Relaxed structures: SrCa5Zn4

Films of SrCa5Zn4 were cut with (110) or (101) faces. Each has the bulk's composition, and bare surfaces. Indices refer to the conventional cell of the ordered crystal (P4/mmm). The in-plane lattice was held at the bulk's, and all atoms relaxed.

SrCa5Zn4 (P4/mmm), relaxed in PBEsol:
{"group": "P4/mmm", "cell": {"a": 3.663, "c": 20.548}, "sites": [["Ca", "1d", 0.5, 0.5, 0.5], ["Ca", "2h", 0.5, 0.5, 0.1545], ["Ca", "2h", 0.5, 0.5, 0.3263], ["Sr", "1a", 0, 0, 0], ["Zn", "2g", 0, 0, 0.2387], ["Zn", "2g", 0, 0, 0.4143]]}

The (110) surface of SrCa5Zn4 (P4/mmm), 10.4 Å film, relaxed in r2SCAN:
40
Lattice="20.9072 0 0 0 5.2493 0 0 0 20.7853" pbc="T T F"
Sr 0 2.625 5.759
Ca 3.2 0 6.343
Ca 17.707 0 6.343
Ca 6.797 0 6.473
Ca 10.454 0 6.459
Ca 14.11 0 6.473
Zn 5.001 2.625 6.702
Zn 15.906 2.625 6.702
Zn 8.613 2.625 6.787
Zn 12.294 2.625 6.787
Sr 0 0 8.852
Zn 4.893 0 8.898
Zn 8.64 0 8.908
Zn 12.268 0 8.908
Zn 16.014 0 8.898
Ca 3.153 2.625 9.081
Ca 17.754 2.625 9.081
Ca 6.776 2.625 9.18
Ca 10.454 2.625 9.174
Ca 14.131 2.625 9.18
Ca 6.776 0 11.605
Ca 10.454 0 11.612
Ca 14.131 0 11.605
Ca 3.153 0 11.704
Ca 17.754 0 11.704
Sr 0 2.625 11.933
Zn 4.893 2.625 11.888
Zn 8.64 2.625 11.877
Zn 12.268 2.625 11.877
Zn 16.014 2.625 11.888
Zn 8.613 0 13.998
Zn 12.294 0 13.998
Zn 5.001 0 14.084
Zn 15.906 0 14.084
Ca 6.797 2.625 14.312
Ca 10.454 2.625 14.326
Ca 14.11 2.625 14.312
Ca 3.2 2.625 14.443
Ca 17.707 2.625 14.443
Sr 0 0 15.026

The (110) surface of SrCa5Zn4 (P4/mmm), 10.4 Å film, relaxed in PBEsol:
40
Lattice="20.5443 0 0 0 5.1806 0 0 0 20.7853" pbc="T T F"
Sr 0 2.59 5.879
Ca 3.118 0 6.398
Ca 17.427 0 6.398
Ca 6.666 0 6.494
Ca 10.272 0 6.48
Ca 13.878 0 6.494
Zn 4.895 2.59 6.764
Zn 8.455 2.59 6.844
Zn 12.089 2.59 6.844
Zn 15.65 2.59 6.764
Sr 0 0 8.894
Zn 4.789 0 8.914
Zn 8.487 0 8.913
Zn 12.058 0 8.913
Zn 15.755 0 8.914
Ca 3.05 2.59 9.101
Ca 17.494 2.59 9.101
Ca 6.643 2.59 9.201
Ca 10.272 2.59 9.197
Ca 13.901 2.59 9.201
Ca 6.643 0 11.584
Ca 10.272 0 11.588
Ca 13.901 0 11.584
Ca 3.05 0 11.684
Ca 17.494 0 11.684
Sr 0 2.59 11.891
Zn 4.789 2.59 11.871
Zn 8.487 2.59 11.873
Zn 12.058 2.59 11.873
Zn 15.755 2.59 11.871
Zn 8.455 0 13.941
Zn 12.089 0 13.941
Zn 4.895 0 14.021
Zn 15.65 0 14.021
Ca 6.666 2.59 14.291
Ca 10.272 2.59 14.306
Ca 13.878 2.59 14.291
Ca 3.118 2.59 14.388
Ca 17.427 2.59 14.388
Sr 0 0 14.906

The (101) surface of SrCa5Zn4 (P4/mmm), 10.8 Å film, relaxed in r2SCAN:
30
Lattice="21.2341 0 0 0 3.7118 0 0 0 23.2164" pbc="T T F"
Ca 2.909 1.856 6.642
Zn 12.783 0 6.903
Ca 6.517 1.856 7.33
Zn 15.315 0 7.416
Sr 20.493 0 7.706
Ca 10.213 1.856 7.95
Zn 4.319 0 8.602
Ca 13.567 1.856 9.115
Zn 8.102 0 9.318
Ca 17.071 1.856 9.357
Ca 2.17 1.856 10.113
Zn 11.32 0 10.244
Ca 5.781 1.856 10.742
Zn 15.082 0 11.074
Sr 19.91 0 11.608
Ca 9.293 1.856 11.608
Zn 3.504 0 12.142
Ca 12.805 1.856 12.474
Zn 7.266 0 12.972
Ca 16.416 1.856 13.103
Zn 10.484 0 13.899
Ca 1.515 1.856 13.859
Ca 5.019 1.856 14.101
Zn 14.266 0 14.615
Ca 8.373 1.856 15.266
Sr 19.327 0 15.51
Zn 3.271 0 15.8
Ca 12.069 1.856 15.886
Zn 5.803 0 16.314
Ca 15.676 1.856 16.574

The (101) surface of SrCa5Zn4 (P4/mmm), 10.8 Å film, relaxed in PBEsol:
30
Lattice="20.8683 0 0 0 3.6633 0 0 0 23.2164" pbc="T T F"
Ca 2.814 1.832 6.679
Zn 12.576 0 6.956
Ca 6.381 1.832 7.369
Zn 15.128 0 7.478
Sr 20.095 0 7.741
Ca 10.039 1.832 8.003
Zn 4.202 0 8.644
Ca 13.369 1.832 9.148
Zn 7.931 0 9.356
Ca 16.817 1.832 9.427
Ca 2.066 1.832 10.098
Zn 11.154 0 10.268
Ca 5.659 1.832 10.744
Zn 14.854 0 11.117
Sr 19.567 0 11.608
Ca 9.133 1.832 11.608
Zn 3.412 0 12.099
Ca 12.607 1.832 12.472
Zn 7.112 0 12.948
Ca 16.2 1.832 13.118
Ca 1.449 1.832 13.79
Zn 10.334 0 13.86
Ca 4.897 1.832 14.068
Zn 14.064 0 14.573
Ca 8.226 1.832 15.213
Sr 19.039 0 15.475
Zn 3.137 0 15.738
Ca 11.885 1.832 15.848
Zn 5.689 0 16.26
Ca 15.451 1.832 16.537
